Relaxed structures: Ru3Pt2Ag

In Ru3Pt2Ag, every Ru atom was replaced by Ni or Ir. Each began in the structure of Ru3Pt2Ag, and the atoms and the lattice relaxed within its symmetry.

Ru3Pt2Ag (Cm), relaxed in PBEsol (VASP):
{"group": "Cm", "cell": {"a": 14.24, "b": 2.708, "c": 4.746, "beta": 109.38}, "sites": [["Ag", "2a", 0.1691, 0.5, 0.0053], ["Pt", "2a", 0.1665, 0, 0.5047], ["Pt", "2a", 0.4954, 0.5, 0.9929], ["Ru", "2a", 0.3385, 0, 0.0027], ["Ru", "2a", 0.3386, 0.5, 0.5133], ["Ru", "2a", 0.4919, 0, 0.4811]]}

Ni3Pt2Ag (Cm), held on the lattice of Ru3Pt2Ag, spin-polarized, relaxed in PBEsol (VASP):
{"group": "Cm", "cell": {"a": 14.24, "b": 2.708, "c": 4.746, "beta": 109.38}, "sites": [["Ag", "2a", 0.17, 0.5, 0.9984], ["Ni", "2a", 0.3369, 0.5, 0.5078], ["Ni", "2a", 0.3381, 0, 0.0047], ["Ni", "2a", 0.4927, 0, 0.4904], ["Pt", "2a", 0.1725, 0, 0.5025], ["Pt", "2a", 0.4897, 0.5, 0.9961]]}
